Relaxed structures: Ga4SeS3

One point defect at a time was put into Ga4SeS3: S vacancy (site 2 of 3); Ga vacancy (site 3 of 4); Ga interstitial. The perfect cell has 32 atoms. Its lattice was held, and the atoms relaxed.

A neutral S vacancy (site 2 of 3) in Ga4SeS3 (P3m1), 32-atom cell, relaxed in PBE+D3(BJ) (GPAW):
{"group": "P3m1", "cell": {"a": 7.299, "c": 15.578}, "sites": [["Ga", "1a", 0, 0, 0.668], ["Ga", "1a", 0, 0, 0.8257], ["Ga", "1b", "1/3", "2/3", 0.1809], ["Ga", "1b", "1/3", "2/3", 0.3378], ["Ga", "3d", 0.3039, 0.1519, 0.3375], ["Ga", "3d", 0.3256, 0.1628, 0.1778], ["Ga", "3d", 0.5001, 0.0001, 0.6663], ["Ga", "3d", 0.5002, 0.0004, 0.8243], ["S", "1b", "1/3", "2/3", 0.5976], ["S", "1b", "1/3", "2/3", 0.8936], ["S", "3d", 0.3317, 0.1658, 0.5974], ["S", "3d", 0.3343, 0.1671, 0.8944], ["S", "3d", 0.5018, 0.0036, 0.4023], ["Se", "1a", 0, 0, 0.0919], ["Se", "3d", 0.0004, 0.5002, 0.1005]]}

A neutral Ga vacancy (site 3 of 4) in Ga4SeS3 (P3m1), 32-atom cell, spin-polarized, relaxed in PBE+D3(BJ) (GPAW):
{"group": "P3m1", "cell": {"a": 7.299, "c": 15.578}, "sites": [["Ga", "1a", 0, 0, 0.883], ["Ga", "1b", "1/3", "2/3", 0.1782], ["Ga", "1b", "1/3", "2/3", 0.3359], ["Ga", "3d", 0.0148, 0.5074, 0.8121], ["Ga", "3d", 0.3319, 0.166, 0.3354], ["Ga", "3d", 0.3353, 0.1676, 0.177], ["Ga", "3d", 0.5068, 0.0136, 0.6511], ["S", "1a", 0, 0, 0.405], ["S", "1b", "1/3", "2/3", 0.5953], ["S", "1b", "1/3", "2/3", 0.8936], ["S", "3d", 0.3022, 0.1511, 0.6122], ["S", "3d", 0.3544, 0.1772, 0.8928], ["S", "3d", 0.5005, 0.001, 0.404], ["Se", "1a", 0, 0, 0.0964], ["Se", "3d", 0.0012, 0.5006, 0.0967]]}

A neutral Ga interstitial in Ga4SeS3 (P3m1), 32-atom cell, relaxed in PBE+D3(BJ) (GPAW):
{"group": "P3m1", "cell": {"a": 7.299, "c": 15.578}, "sites": [["Ga", "1a", 0, 0, 0.9941], ["Ga", "1b", "1/3", "2/3", 0.6585], ["Ga", "1b", "1/3", "2/3", 0.8146], ["Ga", "1c", "2/3", "1/3", 0.193], ["Ga", "1c", "2/3", "1/3", 0.3484], ["Ga", "3d", 0.1674, 0.3348, 0.34], ["Ga", "3d", 0.1695, 0.339, 0.1829], ["Ga", "3d", 0.3351, 0.1675, 0.6614], ["Ga", "3d", 0.3409, 0.1705, 0.8183], ["S", "1b", "1/3", "2/3", 0.4094], ["S", "1c", "2/3", "1/3", 0.5922], ["S", "1c", "2/3", "1/3", 0.8931], ["S", "3d", 0.1654, 0.3308, 0.5928], ["S", "3d", 0.1672, 0.3344, 0.8873], ["S", "3d", 0.3278, 0.1639, 0.4104], ["Se", "1b", "1/3", "2/3", 0.0984], ["Se", "3d", 0.3415, 0.1707, 0.1051]]}
